Crystal record: AuLi4 (I4/m)

This crystal was built from AuAg4 (I4/m) by replacing Ag by Li.

r2SCAN: meta-GGA DFT (our DFT code), gave the structure
PBEsol: plane-wave DFT (our DFT code), relaxed for itself
SevenNet-l3i5: machine-learned potential, relaxed for itself

Computing times, on virtual CPUs of a shared AMD EPYC server
Method | k-points | One run
r2SCAN (our DFT code) | 10×10×10 | 47 s on 1 CPU
PBEsol (our DFT code) | 10×10×10 | 28 s on 1 CPU
r2SCAN+SOC (our DFT code) | 10×10×10 | 78 s on 1 CPU
SevenNet-l3i5 | n/a | under 1 s on 1 CPU
One run is the wall time to compute the 5-atom cell from scratch, at fixed geometry with those k-points, plus any analysis of its bands, orbitals and charges, which differs between methods.

The density of states is a broadened average over interpolated bands, and can be 20% or more from the value at the Fermi level itself.

The crystal is tetragonal (I4/m). Its primitive cell in extended XYZ format, in Å:
5
Lattice="-3.1166 3.1166 2.0583 3.1166 -3.1166 2.0583 3.1166 3.1166 -2.0583" pbc="T T T"
Li 2.432 1.329 0
Li 0.685 1.787 2.058
Li 1.329 3.801 0
Li 1.787 -0.685 2.058
Au 0 0 0

At 0 K, PBEsol finds no imaginary vibration at the zone centre.

Property | r2SCAN | PBEsol | SevenNet-l3i5
Formation energy (eV/atom) | −0.317 | −0.302 | −0.334
Volume per atom (Å³) | 15.99 | 15.66 | 16.45
Bulk modulus (GPa) | 30 | 31 | 26
Density of states at E_F (states/eV per atom) | 0.34 | 0.36 | n/a
Shear modulus (GPa) | 12 | 13 | 9
Debye temperature from elasticity (K) | 212 | 219 | 184
Highest phonon at Γ (cm⁻¹) | n/a | 414 | 390

It has no band gap in r2SCAN, and the states at the Fermi level are mainly Li s and Li p. Local-orbital LDA in the program SIESTA disagrees on the volume per atom, giving 14.48 Å³.